Relaxed structures: In3GaPAs3

Films of In3GaPAs3 with (11-20) faces were cut to different thicknesses. Each has the bulk's composition, and bare surfaces. Indices refer to the conventional cell of the ordered crystal (P3m1). The in-plane lattice was held at the bulk's, and all atoms relaxed.

In3GaPAs3 (P3m1), relaxed in HSE06:
{"group": "P3m1", "cell": {"a": 4.198, "c": 13.827}, "sites": [["As", "1a", 0, 0, 0.4471], ["As", "1c", "2/3", "1/3", 0.1863], ["As", "1c", "2/3", "1/3", 0.6807], ["Ga", "1c", "2/3", "1/3", 0.5022], ["In", "1a", 0, 0, 0.2553], ["In", "1a", 0, 0, 0.7496], ["In", "1c", "2/3", "1/3", 0.9953], ["P", "1a", 0, 0, 0.9346]]}

In3GaPAs3 (P3m1), relaxed in r2SCAN+D4:
{"group": "P3m1", "cell": {"a": 4.179, "c": 13.791}, "sites": [["As", "1a", 0, 0, 0.4474], ["As", "1c", "2/3", "1/3", 0.1863], ["As", "1c", "2/3", "1/3", 0.68], ["Ga", "1c", "2/3", "1/3", 0.5022], ["In", "1a", 0, 0, 0.2558], ["In", "1a", 0, 0, 0.7494], ["In", "1c", "2/3", "1/3", 0.9955], ["P", "1a", 0, 0, 0.9344]]}

The (11-20) surface of In3GaPAs3 (P3m1), 4.2 Å film, relaxed in HSE06:
16
Lattice="13.8271 0 0 0 7.2717 0 0 0 15.0908" pbc="T T F"
As 4.537 5.999 6.181
As 11.363 5.971 6.151
P 1.041 3.679 6.341
As 7.761 3.731 6.419
In 3.374 3.925 7.217
Ga 6.723 5.784 7.191
In 13.746 5.756 7.17
In 10.206 3.937 7.279
In 10.206 0.301 7.812
In 3.374 0.289 7.874
Ga 6.723 2.148 7.9
In 13.746 2.12 7.921
P 1.041 0.043 8.749
As 7.761 0.095 8.672
As 11.363 2.335 8.94
As 4.537 2.364 8.91

The (11-20) surface of In3GaPAs3 (P3m1), 4.2 Å film, relaxed in PBEsol:
16
Lattice="13.788 0 0 0 7.2422 0 0 0 15.0908" pbc="T T F"
As 11.335 5.925 6.142
As 4.529 5.958 6.17
P 1.042 3.68 6.327
As 7.739 3.732 6.412
In 3.362 3.903 7.24
In 13.706 5.744 7.188
Ga 6.7 5.773 7.203
In 10.173 3.91 7.301
In 10.173 0.289 7.79
In 3.362 0.282 7.851
In 13.706 2.123 7.903
Ga 6.7 2.152 7.887
As 7.739 0.111 8.679
P 1.042 0.059 8.763
As 4.529 2.337 8.921
As 11.335 2.304 8.949

The (11-20) surface of In3GaPAs3 (P3m1), 4.2 Å film, relaxed in r2SCAN:
16
Lattice="13.8364 0 0 0 7.2663 0 0 0 15.0908" pbc="T T F"
As 11.372 5.963 6.149
As 4.546 5.993 6.182
P 1.043 3.673 6.335
As 7.762 3.734 6.437
In 3.378 3.919 7.216
Ga 6.723 5.785 7.189
In 13.756 5.752 7.169
In 10.211 3.935 7.287
In 10.211 0.302 7.803
In 3.378 0.286 7.874
In 13.756 2.118 7.921
Ga 6.723 2.151 7.902
As 7.762 0.101 8.654
P 1.043 0.04 8.756
As 11.372 2.33 8.942
As 4.546 2.36 8.908

The (11-20) surface of In3GaPAs3 (P3m1), 4.2 Å film, relaxed in r2SCAN+D4:
16
Lattice="13.7909 0 0 0 7.2389 0 0 0 15.0908" pbc="T T F"
As 11.333 5.952 6.139
As 4.53 5.981 6.172
P 1.039 3.648 6.324
As 7.734 3.71 6.425
In 3.369 3.906 7.21
In 13.712 5.727 7.163
Ga 6.702 5.761 7.183
In 10.179 3.923 7.28
In 10.179 0.303 7.811
In 3.369 0.287 7.881
Ga 6.702 2.142 7.908
In 13.712 2.108 7.928
As 7.734 0.091 8.666
P 1.039 0.028 8.767
As 4.53 2.362 8.918
As 11.333 2.332 8.952

The (11-20) surface of In3GaPAs3 (P3m1), 6.3 Å film, relaxed in HSE06:
24
Lattice="13.8271 0 0 0 7.2717 0 0 0 17.1816" pbc="T T F"
As 4.475 6.238 6.224
As 11.257 6.265 6.188
P 0.943 3.477 6.317
As 7.64 3.515 6.392
In 3.343 3.982 6.804
In 10.158 4.005 6.83
In 13.701 5.681 6.845
Ga 6.705 5.689 6.975
As 7.757 0.011 8.591
As 4.495 2.408 8.591
As 11.365 2.435 8.591
In 0.257 2.45 8.591
Ga 7.013 2.5 8.591
P 0.997 7.219 8.591
In 3.618 7.163 8.591
In 10.483 7.186 8.591
Ga 6.705 5.689 10.207
In 13.701 5.681 10.337
In 3.343 3.982 10.378
In 10.158 4.005 10.351
As 7.64 3.515 10.79
P 0.943 3.477 10.865
As 4.475 6.238 10.958
As 11.257 6.265 10.994

The (11-20) surface of In3GaPAs3 (P3m1), 6.3 Å film, relaxed in PBEsol:
24
Lattice="13.788 0 0 0 7.2422 0 0 0 17.1816" pbc="T T F"
As 4.465 6.217 6.223
As 11.223 6.243 6.186
P 0.939 3.458 6.311
As 7.61 3.503 6.391
In 3.332 3.97 6.829
In 10.124 3.992 6.855
In 13.657 5.652 6.869
Ga 6.682 5.666 7
As 7.739 0.026 8.591
As 4.495 2.383 8.591
As 11.341 2.409 8.591
In 0.262 2.457 8.591
Ga 7.001 2.508 8.591
In 3.61 7.111 8.591
In 10.452 7.133 8.591
P 1.001 7.2 8.591
Ga 6.682 5.666 10.182
In 10.124 3.992 10.327
In 13.657 5.652 10.313
In 3.332 3.97 10.352
As 7.61 3.503 10.791
P 0.939 3.458 10.871
As 4.465 6.217 10.959
As 11.223 6.243 10.995

The (11-20) surface of In3GaPAs3 (P3m1), 6.3 Å film, relaxed in r2SCAN:
24
Lattice="13.8364 0 0 0 7.2663 0 0 0 17.1816" pbc="T T F"
As 4.488 6.231 6.226
As 11.262 6.26 6.186
P 0.945 3.473 6.31
As 7.638 3.52 6.399
In 3.348 3.976 6.802
In 10.161 4 6.832
In 13.708 5.677 6.843
Ga 6.709 5.689 6.982
As 7.76 0.016 8.591
As 4.504 2.403 8.591
As 11.375 2.429 8.591
In 0.256 2.452 8.591
Ga 7.012 2.5 8.591
P 1.001 7.216 8.591
In 3.624 7.154 8.591
In 10.486 7.177 8.591
Ga 6.709 5.689 10.2
In 13.708 5.677 10.338
In 3.348 3.976 10.38
In 10.161 4 10.35
As 7.638 3.52 10.783
P 0.945 3.473 10.871
As 4.488 6.231 10.956
As 11.262 6.26 10.996

The (11-20) surface of In3GaPAs3 (P3m1), 6.3 Å film, relaxed in r2SCAN+D4:
24
Lattice="13.7909 0 0 0 7.2389 0 0 0 17.1816" pbc="T T F"
As 4.473 6.217 6.223
As 11.222 6.247 6.184
P 0.94 3.45 6.308
As 7.609 3.497 6.398
In 3.339 3.962 6.799
In 10.128 3.986 6.829
In 13.663 5.654 6.841
Ga 6.688 5.666 6.98
As 7.737 0.013 8.591
In 0.259 2.441 8.591
As 4.489 2.397 8.591
As 11.34 2.425 8.591
Ga 6.991 2.487 8.591
In 3.614 7.127 8.591
P 0.999 7.183 8.591
In 10.455 7.151 8.591
Ga 6.688 5.666 10.201
In 13.663 5.654 10.341
In 3.339 3.962 10.383
In 10.128 3.986 10.353
As 7.609 3.497 10.784
P 0.94 3.45 10.874
As 4.473 6.217 10.958
As 11.222 6.247 10.998

The (11-20) surface of In3GaPAs3 (P3m1), 8.4 Å film, relaxed in HSE06:
32
Lattice="13.8271 0 0 0 7.2717 0 0 0 19.2724" pbc="T T F"
As 11.241 6.196 6.121
As 4.479 6.189 6.167
P 0.937 3.534 6.325
As 7.628 3.557 6.462
In 3.319 4.005 6.919
In 10.128 4.02 6.975
In 13.647 5.685 6.953
Ga 6.656 5.697 7.085
In 3.555 7.22 8.416
In 10.413 7.227 8.414
In 0.192 2.425 8.492
As 7.731 0.017 8.62
As 4.469 2.412 8.635
As 11.34 2.417 8.636
Ga 6.966 2.45 8.566
P 0.975 7.242 8.594
As 4.469 6.048 10.637
As 11.34 6.053 10.636
P 0.975 3.606 10.678
As 7.731 3.653 10.652
Ga 6.966 6.086 10.706
In 0.192 6.061 10.78
In 3.555 3.584 10.856
In 10.413 3.592 10.858
Ga 6.656 2.061 12.187
In 10.128 0.384 12.297
In 13.647 2.049 12.319
In 3.319 0.369 12.353
As 7.628 7.192 12.81
P 0.937 7.17 12.947
As 4.479 2.553 13.105
As 11.241 2.56 13.151

The (11-20) surface of In3GaPAs3 (P3m1), 8.4 Å film, relaxed in PBEsol:
32
Lattice="13.788 0 0 0 7.2422 0 0 0 19.2724" pbc="T T F"
As 11.208 6.17 6.121
As 4.468 6.166 6.167
P 0.936 3.517 6.332
As 7.6 3.544 6.483
In 3.307 3.998 6.958
In 10.094 4.014 7.017
In 13.598 5.653 6.983
Ga 6.628 5.674 7.113
In 3.545 7.178 8.418
In 10.384 7.183 8.418
In 0.196 2.426 8.505
As 7.712 0.029 8.618
As 4.465 2.391 8.647
Ga 6.951 2.449 8.587
As 11.315 2.394 8.646
P 0.976 7.221 8.595
As 4.465 6.012 10.625
As 11.315 6.016 10.626
P 0.976 3.6 10.677
As 7.712 3.65 10.655
Ga 6.951 6.07 10.685
In 0.196 6.047 10.768
In 3.545 3.557 10.854
In 10.384 3.562 10.855
Ga 6.628 2.053 12.16
In 3.307 0.377 12.314
In 10.094 0.392 12.255
In 13.598 2.032 12.289
As 7.6 7.166 12.79
P 0.936 7.138 12.94
As 4.468 2.545 13.106
As 11.208 2.549 13.151

The (11-20) surface of In3GaPAs3 (P3m1), 8.4 Å film, relaxed in r2SCAN:
32
Lattice="13.8364 0 0 0 7.2663 0 0 0 19.2724" pbc="T T F"
As 11.247 6.192 6.119
As 4.492 6.184 6.17
P 0.94 3.528 6.32
As 7.628 3.559 6.48
In 3.324 4 6.918
In 10.132 4.018 6.98
In 13.653 5.68 6.95
Ga 6.66 5.696 7.09
In 3.559 7.212 8.417
In 10.417 7.219 8.415
In 0.191 2.425 8.493
As 7.733 0.02 8.616
As 4.477 2.408 8.635
Ga 6.966 2.449 8.576
As 11.349 2.413 8.636
P 0.978 7.238 8.591
As 4.477 6.041 10.637
As 11.349 6.046 10.637
P 0.978 3.604 10.681
As 7.733 3.653 10.657
Ga 6.966 6.082 10.696
In 0.191 6.059 10.78
In 3.559 3.579 10.856
In 10.417 3.586 10.858
Ga 6.66 2.063 12.182
In 10.132 0.385 12.292
In 13.653 2.046 12.322
In 3.324 0.367 12.354
As 7.628 7.193 12.792
P 0.94 7.162 12.952
As 4.492 2.551 13.103
As 11.247 2.559 13.153

The (11-20) surface of In3GaPAs3 (P3m1), 8.4 Å film, relaxed in r2SCAN+D4:
32
Lattice="13.7909 0 0 0 7.2389 0 0 0 19.2724" pbc="T T F"
As 11.207 6.178 6.117
As 4.477 6.169 6.167
P 0.936 3.507 6.318
As 7.599 3.538 6.48
In 3.315 3.987 6.92
In 10.098 4.005 6.982
In 13.607 5.656 6.951
Ga 6.638 5.674 7.093
In 3.548 7.186 8.416
In 10.384 7.193 8.415
In 0.192 2.415 8.493
As 7.709 0.018 8.62
As 4.464 2.402 8.64
Ga 6.945 2.437 8.578
As 11.313 2.408 8.64
P 0.975 7.206 8.594
As 4.464 6.021 10.632
As 11.313 6.027 10.632
P 0.975 3.587 10.678
As 7.709 3.638 10.653
Ga 6.945 6.057 10.694
In 0.192 6.034 10.779
In 3.548 3.566 10.856
In 10.384 3.574 10.858
Ga 6.638 2.054 12.18
In 10.098 0.385 12.291
In 13.607 2.037 12.322
In 3.315 0.367 12.353
As 7.599 7.157 12.792
P 0.936 7.126 12.954
As 4.477 2.55 13.105
As 11.207 2.558 13.156

The (11-20) surface of In3GaPAs3 (P3m1), 10.5 Å film, relaxed in HSE06:
40
Lattice="13.8271 0 0 0 7.2717 0 0 0 21.3632" pbc="T T F"
As 11.216 6.232 6.142
As 4.466 6.221 6.19
P 0.913 3.527 6.328
As 7.598 3.552 6.483
In 3.3 4.02 6.859
In 10.103 4.035 6.912
In 13.624 5.681 6.931
Ga 6.635 5.694 7.104
In 0.179 2.432 8.519
As 4.466 2.401 8.54
As 11.334 2.402 8.525
In 3.548 7.212 8.465
In 10.391 7.218 8.467
As 7.715 0.021 8.645
Ga 6.954 2.455 8.604
P 0.967 7.252 8.563
P 0.957 3.604 10.682
In 3.526 3.603 10.682
As 7.72 3.621 10.682
In 10.398 3.593 10.682
Ga 6.949 6.044 10.682
In 0.145 6.051 10.682
As 4.456 6.07 10.682
As 11.305 6.072 10.682
As 7.715 0.021 12.719
In 0.179 2.432 12.845
As 4.466 2.401 12.823
As 11.334 2.402 12.839
Ga 6.954 2.455 12.759
P 0.967 7.252 12.8
In 3.548 7.212 12.898
In 10.391 7.218 12.896
Ga 6.635 5.694 14.259
In 13.624 5.681 14.432
In 3.3 4.02 14.504
In 10.103 4.035 14.451
As 7.598 3.552 14.88
P 0.913 3.527 15.036
As 4.466 6.221 15.174
As 11.216 6.232 15.222

The (11-20) surface of In3GaPAs3 (P3m1), 10.5 Å film, relaxed in PBEsol:
40
Lattice="13.788 0 0 0 7.2422 0 0 0 21.3632" pbc="T T F"
As 4.456 6.202 6.198
As 11.183 6.211 6.151
P 0.909 3.509 6.337
As 7.568 3.54 6.503
In 3.287 4.016 6.898
In 10.067 4.031 6.954
In 13.575 5.648 6.971
Ga 6.604 5.668 7.142
In 0.182 2.431 8.531
As 4.462 2.381 8.548
As 11.308 2.38 8.53
In 3.538 7.17 8.476
In 10.358 7.175 8.478
Ga 6.939 2.452 8.621
P 0.968 7.23 8.572
As 7.693 0.03 8.656
P 0.959 3.595 10.682
In 3.519 3.582 10.682
As 7.703 3.612 10.682
In 10.373 3.569 10.682
In 0.148 6.031 10.682
As 4.453 6.039 10.682
Ga 6.936 6.02 10.682
As 11.278 6.041 10.682
As 7.693 0.03 12.708
Ga 6.939 2.452 12.742
In 0.182 2.431 12.832
As 4.462 2.381 12.816
As 11.308 2.38 12.833
P 0.968 7.23 12.792
In 3.538 7.17 12.887
In 10.358 7.175 12.885
Ga 6.604 5.668 14.221
In 10.067 4.031 14.409
In 13.575 5.648 14.392
In 3.287 4.016 14.465
As 7.568 3.54 14.861
P 0.909 3.509 15.026
As 4.456 6.202 15.165
As 11.183 6.211 15.212

The (11-20) surface of In3GaPAs3 (P3m1), 10.5 Å film, relaxed in r2SCAN:
40
Lattice="13.8364 0 0 0 7.2663 0 0 0 21.3632" pbc="T T F"
As 11.221 6.228 6.14
As 4.481 6.216 6.194
P 0.916 3.522 6.321
As 7.598 3.556 6.498
In 3.306 4.016 6.858
In 10.107 4.033 6.917
In 13.63 5.675 6.929
Ga 6.638 5.692 7.114
In 0.179 2.433 8.517
As 4.475 2.397 8.54
As 11.343 2.398 8.524
In 3.553 7.204 8.467
In 10.394 7.21 8.468
As 7.716 0.024 8.647
Ga 6.955 2.454 8.611
P 0.97 7.247 8.56
P 0.959 3.602 10.682
In 3.53 3.599 10.682
As 7.721 3.619 10.682
In 10.401 3.586 10.682
In 0.141 6.049 10.682
Ga 6.952 6.04 10.682
As 4.466 6.064 10.682
As 11.311 6.066 10.682
As 7.716 0.024 12.716
In 0.179 2.433 12.846
As 4.475 2.397 12.823
As 11.343 2.398 12.84
Ga 6.955 2.454 12.752
P 0.97 7.247 12.803
In 3.553 7.204 12.896
In 10.394 7.21 12.895
Ga 6.638 5.692 14.25
In 10.107 4.033 14.446
In 13.63 5.675 14.434
In 3.306 4.016 14.505
As 7.598 3.556 14.865
P 0.916 3.522 15.043
As 4.481 6.216 15.17
As 11.221 6.228 15.223

The (11-20) surface of In3GaPAs3 (P3m1), 10.5 Å film, relaxed in r2SCAN+D4:
40
Lattice="13.7909 0 0 0 7.2389 0 0 0 21.3632" pbc="T T F"
As 11.181 6.214 6.143
As 4.466 6.202 6.196
P 0.911 3.5 6.323
As 7.568 3.534 6.504
In 3.296 4.002 6.862
In 10.072 4.02 6.921
In 13.583 5.652 6.933
Ga 6.616 5.67 7.12
In 0.18 2.422 8.522
As 4.461 2.391 8.547
As 11.308 2.392 8.529
In 3.543 7.177 8.473
In 10.36 7.184 8.473
Ga 6.934 2.442 8.619
P 0.967 7.216 8.566
As 7.692 0.022 8.655
P 0.956 3.587 10.682
In 3.518 3.587 10.682
As 7.697 3.605 10.682
In 10.367 3.574 10.682
In 0.141 6.025 10.682
As 4.454 6.043 10.682
Ga 6.931 6.015 10.682
As 11.274 6.045 10.682
As 7.692 0.022 12.709
Ga 6.934 2.442 12.744
In 0.18 2.422 12.841
As 4.461 2.391 12.817
As 11.308 2.392 12.834
P 0.967 7.216 12.797
In 3.543 7.177 12.891
In 10.36 7.184 12.89
Ga 6.616 5.67 14.243
In 10.072 4.02 14.442
In 13.583 5.652 14.43
In 3.296 4.002 14.501
As 7.568 3.534 14.859
P 0.911 3.5 15.04
As 4.466 6.202 15.167
As 11.181 6.214 15.221
